Relaxed structures: NbTi3Si2Ge2

The amount of Al in NbTi3Si2Ge2 was varied, by putting it in place of one Ge atom in cells of 32 and 16 atoms. In each cell the atoms and the lattice relaxed.

NbTi3Si2Ge2 (Pmmm), relaxed in r2SCAN (VASP):
{"group": "Pmmm", "cell": {"a": 3.633, "b": 4.583, "c": 7.481}, "sites": [["Ge", "2t", 0.5, 0.5, 0.2509], ["Nb", "1b", 0.5, 0, 0], ["Si", "2q", 0, 0, 0.2544], ["Ti", "1d", 0.5, 0, 0.5], ["Ti", "1e", 0, 0.5, 0], ["Ti", "1g", 0, 0.5, 0.5]]}

NbTi3Si2Ge2 (Pmmm), relaxed in PBEsol (Quantum ESPRESSO):
{"group": "Pmmm", "cell": {"a": 3.599, "b": 4.51, "c": 7.481}, "sites": [["Ge", "2t", 0.5, 0.5, 0.2511], ["Nb", "1b", 0.5, 0, 0], ["Si", "2q", 0, 0, 0.2548], ["Ti", "1d", 0.5, 0, 0.5], ["Ti", "1e", 0, 0.5, 0], ["Ti", "1g", 0, 0.5, 0.5]]}

Al substituting for Ge in NbTi3Si2Ge2 (Pmmm), 12.5% Al, relaxed in r2SCAN (VASP):
{"group": "Fmm2", "cell": {"a": 9.112, "b": 14.545, "c": 15.05}, "sites": [["Al", "4a", 0, 0, 0.277], ["Ge", "4a", 0, 0, 0.0208], ["Ge", "4a", 0, 0, 0.5284], ["Ge", "4a", 0, 0, 0.7745], ["Ge", "8c", 0, 0.2478, 0.2757], ["Ge", "8c", 0, 0.2493, 0.0249], ["Nb", "8b", 0.25, 0.25, 0.1529], ["Nb", "8d", 0.2482, 0, 0.1501], ["Si", "16e", 0.2191, 0.1228, 0.2775], ["Si", "16e", 0.2483, 0.1264, 0.0235], ["Ti", "8b", 0.25, 0.25, 0.3979], ["Ti", "8c", 0, 0.1243, 0.1455], ["Ti", "8c", 0, 0.1254, 0.406], ["Ti", "8c", 0, 0.1258, 0.8973], ["Ti", "8c", 0, 0.1265, 0.6523], ["Ti", "8d", 0.2483, 0, 0.4011]]}

Al substituting for Ge in NbTi3Si2Ge2 (Pmmm), 12.5% Al, relaxed in PBEsol (Quantum ESPRESSO):
{"group": "Fmm2", "cell": {"a": 8.916, "b": 14.421, "c": 15.087}, "sites": [["Al", "4a", 0, 0, 0.2767], ["Ge", "4a", 0, 0, 0.0218], ["Ge", "4a", 0, 0, 0.5274], ["Ge", "4a", 0, 0, 0.7752], ["Ge", "8c", 0, 0.2487, 0.2759], ["Ge", "8c", 0, 0.2496, 0.0249], ["Nb", "8b", 0.25, 0.25, 0.1526], ["Nb", "8d", 0.2475, 0, 0.1492], ["Si", "16e", 0.2291, 0.1225, 0.2777], ["Si", "16e", 0.2496, 0.1267, 0.0231], ["Ti", "8b", 0.25, 0.25, 0.398], ["Ti", "8c", 0, 0.1252, 0.1466], ["Ti", "8c", 0, 0.1256, 0.8981], ["Ti", "8c", 0, 0.1258, 0.4046], ["Ti", "8c", 0, 0.1259, 0.6522], ["Ti", "8d", 0.248, 0, 0.4018]]}

Al substituting for Ge in NbTi3Si2Ge2 (Pmmm), 25% Al, relaxed in r2SCAN (VASP):
16
Lattice="-3.6431 0 -4.4067 3.6431 0 -4.4067 0 -7.6821 0" pbc="T T T"
Ti -0.05 -3.823 -8.59
Ti -0.072 -0.011 -8.59
Si 0 -5.735 -6.386
Ti 1.822 -3.833 -6.436
Si 0 -1.953 -6.386
Nb 1.822 -0.008 -6.445
Ti -1.822 -3.833 -6.337
Nb -1.822 -0.008 -6.328
Al -1.822 -5.755 -4.183
Ge 1.822 -5.742 -4.183
Ti 0.05 -3.823 -4.183
Ge -1.822 -1.932 -4.183
Ge 1.822 -1.935 -4.183
Ti 0.072 -0.011 -4.183
Si 0 -5.735 -1.98
Si 0 -1.953 -1.98

Al substituting for Ge in NbTi3Si2Ge2 (Pmmm), 25% Al, relaxed in PBEsol (Quantum ESPRESSO):
16
Lattice="-3.6129 0 -4.35 3.6129 0 -4.35 0 -7.6695 0" pbc="T T T"
Ti -0.049 -3.816 -8.479
Ti -0.073 -0.013 -8.479
Ti 1.806 -3.827 -6.352
Nb 1.806 -0.007 -6.362
Si 0 -5.723 -6.304
Ti -1.806 -3.827 -6.256
Si 0 -1.953 -6.304
Nb -1.806 -0.007 -6.247
Al -1.806 -5.745 -4.129
Ge 1.806 -5.733 -4.129
Ti 0.049 -3.816 -4.129
Ge -1.806 -1.928 -4.129
Ge 1.806 -1.934 -4.129
Ti 0.073 -0.013 -4.129
Si 0 -5.723 -1.954
Si 0 -1.953 -1.954
